Relaxed structures: TiZrSnS6

The Ti and Sn atoms of TiZrSnS6 were arranged in different patterns on the sites that they share. All patterns used one cell of 18 atoms with 4 of these sites, and the atoms and the lattice relaxed.

TiZrSnS6 (R3), relaxed in rev-vdW-DF2 (Quantum ESPRESSO):
{"group": "R3", "cell": {"a": 6.227, "c": 17.465}, "sites": [["S", "9b", 0.0015, 0.3173, 0.2499], ["S", "9b", 0.0025, 0.684, 0.4167], ["Sn", "3a", 0, 0, 0.9998], ["Ti", "3a", 0, 0, 0.3345], ["Zr", "3a", 0, 0, 0.6658]]}

TiZrSnS6 (R-3), R-3 order with 100% unlike pairs, relaxed in r2SCAN+rVV10 (VASP):
{"group": "R-3", "cell": {"a": 6.229, "c": 35.206}, "sites": [["S", "18f", 0.0007, 0.3186, 0.6242], ["S", "18f", 0.0015, 0.682, 0.5425], ["Sn", "6c", 0, 0, 0.0832], ["Ti", "6c", 0, 0, 0.4167], ["Zr", "6c", 0, 0, 0.2499]]}

TiZrSnS6 (R-3), R-3 order with 100% unlike pairs, relaxed in rev-vdW-DF2 (Quantum ESPRESSO):
{"group": "R-3", "cell": {"a": 6.226, "c": 34.943}, "sites": [["S", "18f", 0.0014, 0.6838, 0.9583], ["S", "18f", 0.0026, 0.3182, 0.875], ["Sn", "6c", 0, 0, 0.4168], ["Ti", "6c", 0, 0, 0.0835], ["Zr", "6c", 0, 0, 0.2502]]}

TiZrSnS6 (R-3), R-3 order with 0% unlike pairs, relaxed in r2SCAN+rVV10 (VASP):
{"group": "R-3", "cell": {"a": 6.223, "c": 35.216}, "sites": [["S", "18f", 0.0004, 0.3475, 0.0392], ["S", "18f", 0.0008, 0.3369, 0.5425], ["Sn", "6c", 0, 0, 0.1669], ["Ti", "6c", 0, 0, 0.3334], ["Zr", "3a", 0, 0, 0], ["Zr", "3b", 0, 0, 0.5]]}

TiZrSnS6 (R-3), R-3 order with 0% unlike pairs, relaxed in rev-vdW-DF2 (Quantum ESPRESSO):
{"group": "R-3", "cell": {"a": 6.22, "c": 34.982}, "sites": [["S", "18f", 0.0001, 0.3324, 0.8769], ["S", "18f", 0.0013, 0.3479, 0.0397], ["Sn", "6c", 0, 0, 0.1669], ["Ti", "6c", 0, 0, 0.3323], ["Zr", "3a", 0, 0, 0], ["Zr", "3b", 0, 0, 0.5]]}
